Relaxed structures: CaPd2Sn

Films of CaPd2Sn were cut with (001), (010) or (100) faces. Each has the bulk's composition, and bare surfaces. Indices refer to the conventional cell of the ordered crystal (Pmmn). The in-plane lattice was held at the bulk's, and all atoms relaxed.

CaPd2Sn (Pmmn), relaxed in r2SCAN+D3(BJ):
{"group": "Pmmn", "origin": 2, "cell": {"a": 4.582, "b": 6.822, "c": 5.256}, "sites": [["Ca", "2a", 0.25, 0.25, 0.1741], ["Pd", "4e", 0.25, 0.0408, 0.6576], ["Sn", "2b", 0.25, 0.75, 0.3038]]}

The (001) surface of CaPd2Sn (Pmmn), 10.6 Å film, relaxed in r2SCAN:
16
Lattice="4.6013 0 0 0 6.9201 0 0 0 21.742" pbc="T T F"
Ca 2.301 3.46 6.562
Sn 2.301 0 7.163
Pd 0 1.417 7.374
Pd 0 5.503 7.374
Pd 2.301 2.022 8.996
Pd 2.301 4.898 8.996
Sn 0 3.46 9.164
Ca 0 0 9.97
Ca 2.301 3.46 11.772
Sn 2.301 0 12.578
Pd 0 1.438 12.746
Pd 0 5.482 12.746
Pd 2.301 2.043 14.368
Pd 2.301 4.878 14.368
Sn 0 3.46 14.579
Ca 0 0 15.18

The (001) surface of CaPd2Sn (Pmmn), 10.6 Å film, relaxed in PBEsol:
16
Lattice="4.5683 0 0 0 6.8236 0 0 0 21.742" pbc="T T F"
Ca 2.284 3.412 6.605
Sn 2.284 0 7.174
Pd 0 1.411 7.403
Pd 0 5.413 7.403
Pd 2.284 1.98 9.035
Pd 2.284 4.844 9.035
Sn 0 3.412 9.231
Ca 0 0 9.968
Ca 2.284 3.412 11.774
Sn 2.284 0 12.511
Pd 0 1.432 12.707
Pd 0 5.392 12.707
Pd 2.284 2.001 14.34
Pd 2.284 4.822 14.34
Sn 0 3.412 14.568
Ca 0 0 15.137

The (001) surface of CaPd2Sn (Pmmn), 10.6 Å film, relaxed in r2SCAN+D3(BJ):
16
Lattice="4.5835 0 0 0 6.8238 0 0 0 21.742" pbc="T T F"
Ca 2.292 3.412 6.594
Sn 2.292 0 7.157
Pd 0 1.417 7.39
Pd 0 5.407 7.39
Pd 2.292 1.973 9.043
Pd 2.292 4.851 9.043
Sn 0 3.412 9.237
Ca 0 0 9.967
Ca 2.292 3.412 11.776
Sn 2.292 0 12.505
Pd 0 1.439 12.699
Pd 0 5.384 12.699
Pd 2.292 1.995 14.352
Pd 2.292 4.829 14.352
Sn 0 3.412 14.585
Ca 0 0 15.148

The (010) surface of CaPd2Sn (Pmmn), 10.2 Å film, relaxed in r2SCAN:
12
Lattice="5.3608 0 0 0 4.6013 0 0 0 22.6665" pbc="T T F"
Pd 1.678 0 6.571
Ca 4.439 0 7.905
Sn 1.734 2.301 7.853
Pd 1.891 0 9.31
Pd 3.558 2.301 9.887
Sn 3.664 0 11.333
Ca 0.953 2.301 11.333
Pd 3.558 2.301 12.78
Pd 1.891 0 13.357
Ca 4.439 0 14.762
Sn 1.734 2.301 14.813
Pd 1.678 0 16.096

The (010) surface of CaPd2Sn (Pmmn), 10.2 Å film, relaxed in PBEsol:
12
Lattice="5.2803 0 0 0 4.5683 0 0 0 22.6665" pbc="T T F"
Pd 1.626 0 6.651
Ca 4.336 0 7.923
Sn 1.654 2.284 7.936
Pd 1.839 0 9.393
Pd 3.566 2.284 9.882
Sn 3.712 0 11.333
Ca 0.996 2.284 11.333
Pd 3.566 2.284 12.784
Pd 1.839 0 13.273
Ca 4.336 0 14.744
Sn 1.654 2.284 14.73
Pd 1.626 0 16.015

The (010) surface of CaPd2Sn (Pmmn), 10.2 Å film, relaxed in r2SCAN+D3(BJ):
12
Lattice="5.2538 0 0 0 4.5835 0 0 0 22.6665" pbc="T T F"
Pd 1.623 0 6.606
Ca 4.312 0 7.896
Sn 1.647 2.292 7.91
Pd 1.821 0 9.374
Pd 3.558 2.292 9.874
Sn 3.68 0 11.333
Ca 0.994 2.292 11.333
Pd 3.558 2.292 12.793
Pd 1.821 0 13.293
Ca 4.312 0 14.771
Sn 1.647 2.292 14.756
Pd 1.623 0 16.061

The (100) surface of CaPd2Sn (Pmmn), 11.4 Å film, relaxed in r2SCAN:
20
Lattice="6.9201 0 0 0 5.3608 0 0 0 22.136" pbc="T T F"
Sn 3.46 4.26 6.575
Ca 0 4.396 6.617
Pd 2.049 1.413 6.831
Pd 4.871 1.413 6.831
Sn 0 1.693 8.592
Pd 2.009 3.552 8.739
Pd 4.911 3.552 8.739
Ca 3.46 0.946 9.201
Pd 1.321 2.022 11.068
Pd 5.599 2.022 11.068
Sn 3.46 3.658 11.068
Ca 0 4.607 11.068
Ca 3.46 0.946 12.935
Pd 2.009 3.552 13.397
Pd 4.911 3.552 13.397
Sn 0 1.693 13.544
Pd 2.049 1.413 15.305
Pd 4.871 1.413 15.305
Ca 0 4.396 15.519
Sn 3.46 4.26 15.561

The (100) surface of CaPd2Sn (Pmmn), 11.4 Å film, relaxed in PBEsol:
20
Lattice="6.8236 0 0 0 5.2803 0 0 0 22.136" pbc="T T F"
Sn 3.412 4.145 6.599
Ca 0 4.263 6.595
Pd 2.018 1.415 6.838
Pd 4.806 1.415 6.838
Sn 0 1.604 8.612
Pd 1.941 3.542 8.763
Pd 4.883 3.542 8.763
Ca 3.412 0.962 9.196
Pd 1.314 1.985 11.068
Pd 5.51 1.985 11.068
Sn 3.412 3.649 11.068
Ca 0 4.539 11.068
Ca 3.412 0.962 12.94
Pd 1.941 3.542 13.373
Pd 4.883 3.542 13.373
Sn 0 1.604 13.524
Pd 2.018 1.415 15.298
Pd 4.806 1.415 15.298
Sn 3.412 4.145 15.537
Ca 0 4.263 15.541

The (100) surface of CaPd2Sn (Pmmn), 11.4 Å film, relaxed in r2SCAN+D3(BJ):
20
Lattice="6.8238 0 0 0 5.2538 0 0 0 22.136" pbc="T T F"
Ca 0 4.213 6.532
Sn 3.412 4.093 6.564
Pd 2.006 1.404 6.801
Pd 4.818 1.404 6.801
Sn 0 1.578 8.596
Pd 1.929 3.549 8.751
Pd 4.895 3.549 8.751
Ca 3.412 0.98 9.172
Pd 1.319 1.974 11.068
Pd 5.505 1.974 11.068
Sn 3.412 3.657 11.068
Ca 0 4.517 11.068
Ca 3.412 0.98 12.964
Pd 1.929 3.549 13.385
Pd 4.895 3.549 13.385
Sn 0 1.578 13.54
Pd 2.006 1.404 15.335
Pd 4.818 1.404 15.335
Sn 3.412 4.093 15.572
Ca 0 4.213 15.604
